Relaxed structures: Ge3Si5C8

In Ge3Si5C8, every Ge atom was replaced by Ti, Sn or Hf. Each began in the structure of Ge3Si5C8, and the atoms and the lattice relaxed within its symmetry.

Ge3Si5C8 (P3m1), unstable to distortion according to a learned potential, relaxed in rev-vdW-DF2 (VASP):
{"group": "P3m1", "cell": {"a": 2.911, "c": 25.74}, "sites": [["C", "1a", 0, 0, 0.255], ["C", "1a", 0, 0, 0.3577], ["C", "1a", 0, 0, 0.4173], ["C", "1a", 0, 0, 0.8984], ["C", "1c", "2/3", "1/3", 0.1541], ["C", "1c", "2/3", "1/3", 0.2757], ["C", "1c", "2/3", "1/3", 0.3359], ["C", "1c", "2/3", "1/3", 0.7896], ["Ge", "1a", 0, 0, 0.6647], ["Ge", "1c", "2/3", "1/3", 0.5441], ["Ge", "1c", "2/3", "1/3", 0.8659], ["Si", "1a", 0, 0, 0.1805], ["Si", "1a", 0, 0, 0.7621], ["Si", "1a", 0, 0, 0.971], ["Si", "1c", "2/3", "1/3", 0.0806], ["Si", "1c", "2/3", "1/3", 0.4474]]}

Ge3Si5C8 (P3m1), unstable to distortion according to a learned potential, relaxed in r2SCAN+rVV10 (VASP):
{"group": "P3m1", "cell": {"a": 2.9, "c": 25.734}, "sites": [["C", "1a", 0, 0, 0.2546], ["C", "1a", 0, 0, 0.3573], ["C", "1a", 0, 0, 0.4171], ["C", "1a", 0, 0, 0.8981], ["C", "1c", "2/3", "1/3", 0.1543], ["C", "1c", "2/3", "1/3", 0.2754], ["C", "1c", "2/3", "1/3", 0.3355], ["C", "1c", "2/3", "1/3", 0.7904], ["Ge", "1a", 0, 0, 0.667], ["Ge", "1c", "2/3", "1/3", 0.5422], ["Ge", "1c", "2/3", "1/3", 0.8663], ["Si", "1a", 0, 0, 0.1804], ["Si", "1a", 0, 0, 0.7635], ["Si", "1a", 0, 0, 0.9701], ["Si", "1c", "2/3", "1/3", 0.0812], ["Si", "1c", "2/3", "1/3", 0.4464]]}

Ti3Si5C8 (P3m1), spin-polarized, unstable to distortion according to a learned potential, relaxed in rev-vdW-DF2 (VASP):
{"group": "P3m1", "cell": {"a": 2.902, "c": 25.148}, "sites": [["C", "1a", 0, 0, 0.254], ["C", "1a", 0, 0, 0.359], ["C", "1a", 0, 0, 0.4195], ["C", "1a", 0, 0, 0.9059], ["C", "1c", "2/3", "1/3", 0.1505], ["C", "1c", "2/3", "1/3", 0.2751], ["C", "1c", "2/3", "1/3", 0.3367], ["C", "1c", "2/3", "1/3", 0.7841], ["Si", "1a", 0, 0, 0.1778], ["Si", "1a", 0, 0, 0.7583], ["Si", "1a", 0, 0, 0.9788], ["Si", "1c", "2/3", "1/3", 0.0754], ["Si", "1c", "2/3", "1/3", 0.4522], ["Ti", "1a", 0, 0, 0.6481], ["Ti", "1c", "2/3", "1/3", 0.5582], ["Ti", "1c", "2/3", "1/3", 0.8664]]}

Ti3Si5C8 (P3m1), spin-polarized, unstable to distortion according to a learned potential, relaxed in r2SCAN+rVV10 (VASP):
{"group": "P3m1", "cell": {"a": 2.9, "c": 24.792}, "sites": [["C", "1a", 0, 0, 0.2504], ["C", "1a", 0, 0, 0.3571], ["C", "1a", 0, 0, 0.4184], ["C", "1a", 0, 0, 0.9109], ["C", "1c", "2/3", "1/3", 0.1464], ["C", "1c", "2/3", "1/3", 0.272], ["C", "1c", "2/3", "1/3", 0.3343], ["C", "1c", "2/3", "1/3", 0.7878], ["Si", "1a", 0, 0, 0.1736], ["Si", "1a", 0, 0, 0.7621], ["Si", "1a", 0, 0, 0.9848], ["Si", "1c", "2/3", "1/3", 0.0705], ["Si", "1c", "2/3", "1/3", 0.4511], ["Ti", "1a", 0, 0, 0.6505], ["Ti", "1c", "2/3", "1/3", 0.5583], ["Ti", "1c", "2/3", "1/3", 0.8713]]}

Sn3Si5C8 (P3m1), unstable to distortion according to a learned potential, relaxed in r2SCAN+rVV10 (VASP):
{"group": "P3m1", "cell": {"a": 2.997, "c": 26.625}, "sites": [["C", "1a", 0, 0, 0.251], ["C", "1a", 0, 0, 0.3507], ["C", "1a", 0, 0, 0.4092], ["C", "1a", 0, 0, 0.9154], ["C", "1c", "2/3", "1/3", 0.1554], ["C", "1c", "2/3", "1/3", 0.2714], ["C", "1c", "2/3", "1/3", 0.3293], ["C", "1c", "2/3", "1/3", 0.7918], ["Si", "1a", 0, 0, 0.1794], ["Si", "1a", 0, 0, 0.7678], ["Si", "1a", 0, 0, 0.9837], ["Si", "1c", "2/3", "1/3", 0.0843], ["Si", "1c", "2/3", "1/3", 0.4349], ["Sn", "1a", 0, 0, 0.6666], ["Sn", "1c", "2/3", "1/3", 0.5352], ["Sn", "1c", "2/3", "1/3", 0.8741]]}

Sn3Si5C8 (P3m1), held on the lattice of Ge3Si5C8, relaxed in rev-vdW-DF2 (VASP):
{"group": "P3m1", "cell": {"a": 2.911, "c": 25.738}, "sites": [["C", "1a", 0, 0, 0.2506], ["C", "1a", 0, 0, 0.3518], ["C", "1a", 0, 0, 0.4116], ["C", "1a", 0, 0, 0.9203], ["C", "1c", "2/3", "1/3", 0.1513], ["C", "1c", "2/3", "1/3", 0.2708], ["C", "1c", "2/3", "1/3", 0.3305], ["C", "1c", "2/3", "1/3", 0.7892], ["Si", "1a", 0, 0, 0.1771], ["Si", "1a", 0, 0, 0.763], ["Si", "1a", 0, 0, 0.9912], ["Si", "1c", "2/3", "1/3", 0.0787], ["Si", "1c", "2/3", "1/3", 0.4396], ["Sn", "1a", 0, 0, 0.6603], ["Sn", "1c", "2/3", "1/3", 0.5412], ["Sn", "1c", "2/3", "1/3", 0.8729]]}

Sn3Si5C8 (P3m1), held on the lattice of Ge3Si5C8, relaxed in r2SCAN+rVV10 (VASP):
{"group": "P3m1", "cell": {"a": 2.9, "c": 25.738}, "sites": [["C", "1a", 0, 0, 0.2482], ["C", "1a", 0, 0, 0.3499], ["C", "1a", 0, 0, 0.41], ["C", "1a", 0, 0, 0.9231], ["C", "1c", "2/3", "1/3", 0.149], ["C", "1c", "2/3", "1/3", 0.2687], ["C", "1c", "2/3", "1/3", 0.3285], ["C", "1c", "2/3", "1/3", 0.7931], ["Si", "1a", 0, 0, 0.1747], ["Si", "1a", 0, 0, 0.767], ["Si", "1a", 0, 0, 0.9939], ["Si", "1c", "2/3", "1/3", 0.0764], ["Si", "1c", "2/3", "1/3", 0.4374], ["Sn", "1a", 0, 0, 0.6638], ["Sn", "1c", "2/3", "1/3", 0.5395], ["Sn", "1c", "2/3", "1/3", 0.8768]]}
